Relaxed structures: V2MoAl

In V2MoAl, every Mo atom was replaced by Mn, W or Re. Each began in the structure of V2MoAl, and the atoms and the lattice relaxed within its symmetry.

V2MoAl (P42/mmc), relaxed in PBEsol (GPAW):
{"group": "P4_2/mmc", "cell": {"a": 4.784, "c": 4.897}, "sites": [["Al", "2c", 0, 0.5, 0], ["Mo", "2f", 0.5, 0.5, 0.25], ["V", "4j", 0, 0.2514, 0.5]]}

V2MoAl (P42/mmc), relaxed in LDA (VASP):
{"group": "P4_2/mmc", "cell": {"a": 4.72, "c": 4.901}, "sites": [["Al", "2c", 0, 0.5, 0], ["Mo", "2f", 0.5, 0.5, 0.25], ["V", "4j", 0, 0.2577, 0.5]]}

V2MoAl (P42/mmc), relaxed in LAK (VASP):
{"group": "P4_2/mmc", "cell": {"a": 4.876, "c": 4.957}, "sites": [["Al", "2c", 0, 0.5, 0], ["Mo", "2f", 0.5, 0.5, 0.25], ["V", "4j", 0, 0.2504, 0.5]]}

V2MoAl (P42/mmc), relaxed in MS1 (VASP):
{"group": "P4_2/mmc", "cell": {"a": 4.794, "c": 4.955}, "sites": [["Al", "2c", 0, 0.5, 0], ["Mo", "2f", 0.5, 0.5, 0.25], ["V", "4j", 0, 0.2567, 0.5]]}

V2MnAl (P42/mmc), relaxed in PBEsol (GPAW):
{"group": "P4_2/mmc", "cell": {"a": 4.62, "c": 4.693}, "sites": [["Al", "2c", 0, 0.5, 0], ["Mn", "2f", 0.5, 0.5, 0.25], ["V", "4j", 0, 0.2507, 0.5]]}

V2MnAl (P42/mmc), relaxed in LDA (VASP):
{"group": "P4_2/mmc", "cell": {"a": 4.565, "c": 4.646}, "sites": [["Al", "2c", 0, 0.5, 0], ["Mn", "2f", 0.5, 0.5, 0.25], ["V", "4j", 0, 0.2512, 0.5]]}

V2MnAl (P42/mmc), relaxed in LAK (VASP):
{"group": "P4_2/mmc", "cell": {"a": 4.689, "c": 4.745}, "sites": [["Al", "2c", 0, 0.5, 0], ["Mn", "2f", 0.5, 0.5, 0.25], ["V", "4j", 0, 0.249, 0.5]]}

V2WAl (P42/mmc), relaxed in PBEsol (GPAW):
{"group": "P4_2/mmc", "cell": {"a": 4.751, "c": 5.022}, "sites": [["Al", "2c", 0, 0.5, 0], ["V", "4j", 0, 0.2609, 0.5], ["W", "2f", 0.5, 0.5, 0.25]]}

V2WAl (P42/mmc), relaxed in LDA (VASP):
{"group": "P4_2/mmc", "cell": {"a": 4.7, "c": 5.003}, "sites": [["Al", "2c", 0, 0.5, 0], ["V", "4j", 0, 0.2636, 0.5], ["W", "2f", 0.5, 0.5, 0.25]]}

V2WAl (P42/mmc), relaxed in LAK (VASP):
{"group": "P4_2/mmc", "cell": {"a": 4.817, "c": 5.097}, "sites": [["Al", "2c", 0, 0.5, 0], ["V", "4j", 0, 0.2594, 0.5], ["W", "2f", 0.5, 0.5, 0.25]]}

V2ReAl (P42/mmc), relaxed in PBEsol (GPAW) (doubtful: two programs disagree under PBEsol):
{"group": "P4_2/mmc", "cell": {"a": 4.706, "c": 4.922}, "sites": [["Al", "2c", 0, 0.5, 0], ["Re", "2f", 0.5, 0.5, 0.25], ["V", "4j", 0, 0.2504, 0.5]]}

V2ReAl (P42/mmc), relaxed in LDA (VASP):
{"group": "P4_2/mmc", "cell": {"a": 4.665, "c": 4.89}, "sites": [["Al", "2c", 0, 0.5, 0], ["Re", "2f", 0.5, 0.5, 0.25], ["V", "4j", 0, 0.2501, 0.5]]}

V2ReAl (P42/mmc), relaxed in TM (VASP):
{"group": "P4_2/mmc", "cell": {"a": 4.717, "c": 4.918}, "sites": [["Al", "2c", 0, 0.5, 0], ["Re", "2f", 0.5, 0.5, 0.25], ["V", "4j", 0, 0.2503, 0.5]]}

V2ReAl (P42/mmc), relaxed in LAK (VASP):
{"group": "P4_2/mmc", "cell": {"a": 4.774, "c": 4.955}, "sites": [["Al", "2c", 0, 0.5, 0], ["Re", "2f", 0.5, 0.5, 0.25], ["V", "4j", 0, 0.2493, 0.5]]}

V2ReAl (P42/mmc), relaxed in MS1 (VASP):
{"group": "P4_2/mmc", "cell": {"a": 4.721, "c": 4.916}, "sites": [["Al", "2c", 0, 0.5, 0], ["Re", "2f", 0.5, 0.5, 0.25], ["V", "4j", 0, 0.2513, 0.5]]}

V2MnAl (P42/mmc), held on the lattice of V2MoAl, relaxed in r2SCAN (VASP):
{"group": "P4_2/mmc", "cell": {"a": 4.808, "c": 4.921}, "sites": [["Al", "2c", 0, 0.5, 0], ["Mn", "2f", 0.5, 0.5, 0.25], ["V", "4j", 0, 0.2487, 0.5]]}

V2MnAl (P42/mmc), held on the lattice of V2MoAl, relaxed in PBEsol (GPAW):
{"group": "P4_2/mmc", "cell": {"a": 4.785, "c": 4.897}, "sites": [["Al", "2c", 0, 0.5, 0], ["Mn", "2f", 0.5, 0.5, 0.25], ["V", "4j", 0, 0.25, 0.5]]}

V2MnAl (P42/mmc), held on the lattice of V2MoAl, relaxed in LDA (VASP):
{"group": "P4_2/mmc", "cell": {"a": 4.72, "c": 4.901}, "sites": [["Al", "2c", 0, 0.5, 0], ["Mn", "2f", 0.5, 0.5, 0.25], ["V", "4j", 0, 0.2516, 0.5]]}

V2MnAl (P42/mmc), held on the lattice of V2MoAl, relaxed in LAK (VASP):
{"group": "P4_2/mmc", "cell": {"a": 4.875, "c": 4.958}, "sites": [["Al", "2c", 0, 0.5, 0], ["Mn", "2f", 0.5, 0.5, 0.25], ["V", "4j", 0, 0.2469, 0.5]]}
